Relaxed structures: WGeSi

In WGeSi, one Ge atom in 9 was replaced by Al, Zn or Sn. All runs used one cell of 27 atoms, in which the atoms and the lattice relaxed.

Al substituting for Ge in WGeSi (I4mm), 1 in 9, relaxed in PBE (GPAW):
{"group": "I4mm", "cell": {"a": 9.847, "c": 8.1}, "sites": [["Al", "2a", 0, 0, 0.6674], ["Ge", "8c", 0.1666, 0.1666, 0.1659], ["Ge", "8d", 0, 0.332, 0.6654], ["Si", "2a", 0, 0, 0.3462], ["Si", "8c", 0.1646, 0.1646, 0.837], ["Si", "8d", 0, 0.3337, 0.3373], ["W", "2a", 0, 0, 0.9982], ["W", "8c", 0.1684, 0.1684, 0.4945], ["W", "8d", 0, 0.3341, 0.9969]]}

Zn substituting for Ge in WGeSi (I4mm), 1 in 9, relaxed in PBE (GPAW):
{"group": "I4mm", "cell": {"a": 9.833, "c": 8.123}, "sites": [["Ge", "8c", 0.1664, 0.1664, 0.1667], ["Ge", "8d", 0, 0.3306, 0.6651], ["Si", "2a", 0, 0, 0.3506], ["Si", "8c", 0.1632, 0.1632, 0.8361], ["Si", "8d", 0, 0.334, 0.337], ["W", "2a", 0, 0, 0.0019], ["W", "8c", 0.1699, 0.1699, 0.4934], ["W", "8d", 0, 0.3344, 0.9964], ["Zn", "2a", 0, 0, 0.669]]}

Sn substituting for Ge in WGeSi (I4mm), 1 in 9, relaxed in PBE (GPAW):
{"group": "I4mm", "cell": {"a": 9.907, "c": 8.152}, "sites": [["Ge", "8c", 0.1669, 0.1669, 0.1656], ["Ge", "8d", 0, 0.3333, 0.6646], ["Si", "2a", 0, 0, 0.3352], ["Si", "8c", 0.1691, 0.1691, 0.8421], ["Si", "8d", 0, 0.3341, 0.3374], ["Sn", "2a", 0, 0, 0.6695], ["W", "2a", 0, 0, 0.0045], ["W", "8c", 0.1691, 0.1691, 0.4922], ["W", "8d", 0, 0.3339, 0.9958]]}
